Relaxed structures: GeSi11

In GeSi11, every Ge atom was replaced by C or Sn. Each began in the structure of GeSi11, and the atoms and the lattice relaxed within its symmetry.

GeSi11 (P3m1), relaxed in PBEsol (VASP):
{"group": "P3m1", "cell": {"a": 3.838, "c": 19.035}, "sites": [["Ge", "1b", "1/3", "2/3", 0.8122], ["Si", "1b", "1/3", "2/3", 0.022], ["Si", "1b", "1/3", "2/3", 0.1464], ["Si", "1b", "1/3", "2/3", 0.354], ["Si", "1b", "1/3", "2/3", 0.4783], ["Si", "1b", "1/3", "2/3", 0.6857], ["Si", "1c", "2/3", "1/3", 0.188], ["Si", "1c", "2/3", "1/3", 0.3124], ["Si", "1c", "2/3", "1/3", 0.52], ["Si", "1c", "2/3", "1/3", 0.6444], ["Si", "1c", "2/3", "1/3", 0.8563], ["Si", "1c", "2/3", "1/3", 0.9804]]}

CSi11 (P3m1), relaxed in PBEsol (VASP):
{"group": "P3m1", "cell": {"a": 3.707, "c": 18.531}, "sites": [["C", "1b", "1/3", "2/3", 0.81], ["Si", "1b", "1/3", "2/3", 0.0118], ["Si", "1b", "1/3", "2/3", 0.1388], ["Si", "1b", "1/3", "2/3", 0.358], ["Si", "1b", "1/3", "2/3", 0.485], ["Si", "1b", "1/3", "2/3", 0.7061], ["Si", "1c", "2/3", "1/3", 0.1849], ["Si", "1c", "2/3", "1/3", 0.3119], ["Si", "1c", "2/3", "1/3", 0.5312], ["Si", "1c", "2/3", "1/3", 0.6579], ["Si", "1c", "2/3", "1/3", 0.8385], ["Si", "1c", "2/3", "1/3", 0.9659]]}

SnSi11 (P3m1), relaxed in PBEsol (VASP):
{"group": "P3m1", "cell": {"a": 3.884, "c": 19.332}, "sites": [["Si", "1b", "1/3", "2/3", 0.0277], ["Si", "1b", "1/3", "2/3", 0.1503], ["Si", "1b", "1/3", "2/3", 0.3523], ["Si", "1b", "1/3", "2/3", 0.4748], ["Si", "1b", "1/3", "2/3", 0.6762], ["Si", "1c", "2/3", "1/3", 0.1901], ["Si", "1c", "2/3", "1/3", 0.3126], ["Si", "1c", "2/3", "1/3", 0.5144], ["Si", "1c", "2/3", "1/3", 0.637], ["Si", "1c", "2/3", "1/3", 0.8667], ["Si", "1c", "2/3", "1/3", 0.988], ["Sn", "1b", "1/3", "2/3", 0.8099]]}

SnSi11 (P3m1), held on the lattice of GeSi11, relaxed in PBEsol (VASP):
{"group": "P3m1", "cell": {"a": 3.839, "c": 19.032}, "sites": [["Si", "1b", "1/3", "2/3", 0.0279], ["Si", "1b", "1/3", "2/3", 0.1507], ["Si", "1b", "1/3", "2/3", 0.3521], ["Si", "1b", "1/3", "2/3", 0.4749], ["Si", "1b", "1/3", "2/3", 0.6757], ["Si", "1c", "2/3", "1/3", 0.1901], ["Si", "1c", "2/3", "1/3", 0.3129], ["Si", "1c", "2/3", "1/3", 0.5141], ["Si", "1c", "2/3", "1/3", 0.6369], ["Si", "1c", "2/3", "1/3", 0.867], ["Si", "1c", "2/3", "1/3", 0.9885], ["Sn", "1b", "1/3", "2/3", 0.8092]]}
